Relaxed structures: Sr2MnS2F2

One point defect at a time was put into Sr2MnS2F2: Sr-on-Mn antisite; Sr vacancy; Mn-on-Sr antisite. The perfect cell has 28 atoms. Its lattice was held, and the atoms relaxed.

Sr2MnS2F2 (P-4m2), spin-polarized, relaxed in PBEsol:
{"group": "P-4m2", "cell": {"a": 3.886, "c": 8.627}, "sites": [["F", "1c", 0.5, 0.5, 0.5], ["F", "1d", 0, 0, 0.5], ["Mn", "1a", 0, 0, 0], ["S", "2g", 0, 0.5, 0.1551], ["Sr", "2g", 0, 0.5, 0.6695]]}

A neutral Sr-on-Mn antisite in Sr2MnS2F2 (P-4m2), 28-atom cell, spin-polarized, relaxed in PBEsol:
{"group": "I-4m2", "cell": {"a": 7.772, "c": 17.255}, "sites": [["F", "2c", 0, 0.5, 0.25], ["F", "2d", 0, 0.5, 0.75], ["F", "4e", 0, 0, 0.2479], ["F", "8h", 0.245, 0.255, 0.25], ["Mn", "2b", 0, 0, 0.5], ["Mn", "4f", 0, 0.5, 0.5044], ["S", "8i", 0, 0.2537, 0.4249], ["S", "8i", 0, 0.2721, 0.9043], ["Sr", "2a", 0, 0, 0], ["Sr", "8i", 0, 0.2477, 0.6687], ["Sr", "8i", 0, 0.2537, 0.1673]]}

A neutral Sr vacancy in Sr2MnS2F2 (P-4m2), 28-atom cell, spin-polarized, relaxed in PBEsol:
27
Lattice="0 7.7715 0 -7.7715 0 0 3.8858 -3.8858 8.6273" pbc="T T T"
Mn -3.886 7.726 0.048
Mn -3.886 3.929 0.052
S -5.873 0.025 1.137
S -1.898 0.025 1.137
S -5.871 3.863 1.146
S -1.901 3.863 1.146
Sr 0 1.944 2.762
Sr -3.886 1.944 2.908
Sr 0 5.828 2.877
F 0 0.058 4.25
F -1.886 1.942 4.254
F 1.886 1.942 4.254
F 0 3.828 4.252
F -1.768 -1.942 4.467
F 1.768 -1.942 4.467
F -3.886 0.163 4.482
F -3.886 3.723 4.481
Sr -1.936 -0.007 5.729
Sr 1.936 -0.007 5.729
Sr -1.937 3.893 5.728
Sr 1.937 3.893 5.728
S -3.886 -1.946 7.412
S -3.886 1.944 7.43
S 0 1.942 7.373
S 0 -1.943 7.508
Mn -3.886 -0.01 8.588
Mn -3.886 3.895 8.585

A neutral Mn-on-Sr antisite in Sr2MnS2F2 (P-4m2), 28-atom cell, spin-polarized, relaxed in PBEsol:
28
Lattice="0 7.7715 0 -7.7715 0 0 3.8858 -3.8858 8.6273" pbc="T T T"
Mn 0 3.904 0.019
Mn -3.886 3.967 0.039
Mn 0 7.752 0.016
Mn -3.886 7.667 0.06
S -5.83 -0.041 1.377
S -1.942 -0.041 1.377
S -5.83 3.925 1.368
S -1.942 3.925 1.368
Sr -3.886 1.949 2.798
Sr 0 5.828 2.837
Sr 0 1.944 2.865
Mn -3.886 5.835 3.076
F -3.886 -0.098 4.207
F -3.886 3.998 4.2
F -5.723 5.83 4.23
F -2.048 5.83 4.23
F 0 -0.025 4.331
F -5.797 1.946 4.311
F -1.975 1.946 4.311
F 0 3.912 4.332
Sr -1.954 -0.014 5.763
Sr 1.954 -0.014 5.763
Sr -1.953 3.902 5.764
Sr 1.953 3.902 5.764
S -3.886 1.944 7.249
S 0 1.939 7.216
S 0 -1.955 7.346
S -3.886 -1.942 7.309
